Relaxed structures: Cr2Pt9Cu

In Cr2Pt9Cu, one Cr atom in 8 was replaced by Ti or Mo. All runs used one cell of 48 atoms, in which the atoms and the lattice relaxed.

Ti substituting for Cr in Cr2Pt9Cu (P4/mmm), 1 in 8, spin-polarized, relaxed in PBEsol:
{"group": "I4mm", "cell": {"a": 7.72, "c": 23.097}, "sites": [["Cr", "2a", 0, 0, 0.3347], ["Cr", "2a", 0, 0, 0.6656], ["Cr", "2a", 0, 0, 0.8346], ["Cr", "4b", 0, 0.5, 0.1654], ["Cr", "4b", 0, 0.5, 0.3361], ["Cu", "2a", 0, 0, 0], ["Cu", "2a", 0, 0, 0.4999], ["Cu", "4b", 0, 0.5, 0.4994], ["Pt", "8c", 0.2489, 0.2489, 0.1668], ["Pt", "8c", 0.2495, 0.2495, 0.5], ["Pt", "8c", 0.2498, 0.2498, 0.8333], ["Pt", "8d", 0, 0.2495, 0.584], ["Pt", "8d", 0, 0.2496, 0.9162], ["Pt", "8d", 0, 0.25, 0.416], ["Pt", "8d", 0, 0.25, 0.7499], ["Pt", "8d", 0, 0.2501, 0.2503], ["Pt", "8d", 0, 0.2511, 0.0834], ["Ti", "2a", 0, 0, 0.1637]]}

Mo substituting for Cr in Cr2Pt9Cu (P4/mmm), 1 in 8, spin-polarized, relaxed in PBEsol:
{"group": "I4mm", "cell": {"a": 7.725, "c": 23.107}, "sites": [["Cr", "2a", 0, 0, 0.3353], ["Cr", "2a", 0, 0, 0.6655], ["Cr", "2a", 0, 0, 0.8347], ["Cr", "4b", 0, 0.5, 0.1655], ["Cr", "4b", 0, 0.5, 0.336], ["Cu", "2a", 0, 0, 0.4999], ["Cu", "2a", 0, 0, 0.9994], ["Cu", "4b", 0, 0.5, 0.4997], ["Mo", "2a", 0, 0, 0.1641], ["Pt", "8c", 0.2485, 0.2485, 0.1667], ["Pt", "8c", 0.2494, 0.2494, 0.4998], ["Pt", "8c", 0.25, 0.25, 0.3334], ["Pt", "8d", 0, 0.2491, 0.584], ["Pt", "8d", 0, 0.2496, 0.2502], ["Pt", "8d", 0, 0.2497, 0.4163], ["Pt", "8d", 0, 0.2497, 0.75], ["Pt", "8d", 0, 0.2499, 0.9162], ["Pt", "8d", 0, 0.2504, 0.0832]]}
